Relaxed structures: H2CdO2

A uniaxial stress strained H2CdO2 along [0001]. Positive strain is tensile. Indices refer to the conventional cell of the ordered crystal (P-3m1). The atoms and the rest of the lattice relaxed, so that the only stress is the imposed one.

H2CdO2 (P-3m1), relaxed in r2SCAN+D3(BJ)-ATM (our DFT code):
{"group": "P-3m1", "cell": {"a": 3.508, "c": 4.6}, "sites": [["Cd", "1a", 0, 0, 0], ["H", "2d", "1/3", "2/3", 0.4497], ["O", "2d", "1/3", "2/3", 0.2401]]}

H2CdO2 (P-3m1), relaxed in LDA (SIESTA):
{"group": "P-3m1", "cell": {"a": 3.451, "c": 4.373}, "sites": [["Cd", "1a", 0, 0, 0], ["H", "2d", "1/3", "2/3", 0.4781], ["O", "2d", "1/3", "2/3", 0.2512]]}

H2CdO2 (P-3m1), -0.5% uniaxial strain along [0001], relaxed in PBE+D3(BJ) (VASP):
{"group": "P-3m1", "cell": {"a": 3.555, "c": 4.56}, "sites": [["Cd", "1a", 0, 0, 0], ["H", "2d", "1/3", "2/3", 0.4561], ["O", "2d", "1/3", "2/3", 0.2421]]}

H2CdO2 (P-3m1), -0.5% uniaxial strain along [0001], relaxed in r2SCAN+D3(BJ)-ATM (our DFT code):
{"group": "P-3m1", "cell": {"a": 3.511, "c": 4.576}, "sites": [["Cd", "1a", 0, 0, 0], ["H", "2d", "1/3", "2/3", 0.4513], ["O", "2d", "1/3", "2/3", 0.2406]]}

H2CdO2 (P-3m1), -0.5% uniaxial strain along [0001], relaxed in LDA (SIESTA):
{"group": "P-3m1", "cell": {"a": 3.454, "c": 4.354}, "sites": [["Cd", "1a", 0, 0, 0], ["H", "2d", "1/3", "2/3", 0.4794], ["O", "2d", "1/3", "2/3", 0.2514]]}

H2CdO2 (P-3m1), -1% uniaxial strain along [0001], relaxed in PBE+D3(BJ) (VASP):
{"group": "P-3m1", "cell": {"a": 3.558, "c": 4.537}, "sites": [["Cd", "1a", 0, 0, 0], ["H", "2d", "1/3", "2/3", 0.4577], ["O", "2d", "1/3", "2/3", 0.2427]]}

H2CdO2 (P-3m1), -1% uniaxial strain along [0001], relaxed in r2SCAN+D3(BJ)-ATM (our DFT code):
{"group": "P-3m1", "cell": {"a": 3.514, "c": 4.553}, "sites": [["Cd", "1a", 0, 0, 0], ["H", "2d", "1/3", "2/3", 0.4529], ["O", "2d", "1/3", "2/3", 0.2412]]}

H2CdO2 (P-3m1), -1% uniaxial strain along [0001], relaxed in LDA (SIESTA):
{"group": "P-3m1", "cell": {"a": 3.458, "c": 4.332}, "sites": [["Cd", "1a", 0, 0, 0], ["H", "2d", "1/3", "2/3", 0.4809], ["O", "2d", "1/3", "2/3", 0.2518]]}

H2CdO2 (P-3m1), -1.5% uniaxial strain along [0001], relaxed in PBE+D3(BJ) (VASP):
{"group": "P-3m1", "cell": {"a": 3.561, "c": 4.514}, "sites": [["Cd", "1a", 0, 0, 0], ["H", "2d", "1/3", "2/3", 0.4592], ["O", "2d", "1/3", "2/3", 0.2431]]}

H2CdO2 (P-3m1), -1.5% uniaxial strain along [0001], relaxed in r2SCAN+D3(BJ)-ATM (our DFT code):
{"group": "P-3m1", "cell": {"a": 3.517, "c": 4.53}, "sites": [["Cd", "1a", 0, 0, 0], ["H", "2d", "1/3", "2/3", 0.4545], ["O", "2d", "1/3", "2/3", 0.2417]]}

H2CdO2 (P-3m1), -1.5% uniaxial strain along [0001], relaxed in LDA (SIESTA):
{"group": "P-3m1", "cell": {"a": 3.462, "c": 4.31}, "sites": [["Cd", "1a", 0, 0, 0], ["H", "2d", "1/3", "2/3", 0.4822], ["O", "2d", "1/3", "2/3", 0.252]]}

H2CdO2 (P-3m1), -1.5% uniaxial strain along [0001], other dimensions held, relaxed in PBE+D3(BJ) (VASP):
{"group": "P-3m1", "cell": {"a": 3.553, "c": 4.514}, "sites": [["Cd", "1a", 0, 0, 0], ["H", "2d", "1/3", "2/3", 0.4599], ["O", "2d", "1/3", "2/3", 0.2439]]}

H2CdO2 (P-3m1), -1.5% uniaxial strain along [0001], other dimensions held, relaxed in r2SCAN+D3(BJ)-ATM (our DFT code):
{"group": "P-3m1", "cell": {"a": 3.508, "c": 4.53}, "sites": [["Cd", "1a", 0, 0, 0], ["H", "2d", "1/3", "2/3", 0.4552], ["O", "2d", "1/3", "2/3", 0.2424]]}

H2CdO2 (P-3m1), -1.5% uniaxial strain along [0001], other dimensions held, relaxed in LDA (SIESTA):
{"group": "P-3m1", "cell": {"a": 3.451, "c": 4.31}, "sites": [["Cd", "1a", 0, 0, 0], ["H", "2d", "1/3", "2/3", 0.4832], ["O", "2d", "1/3", "2/3", 0.253]]}
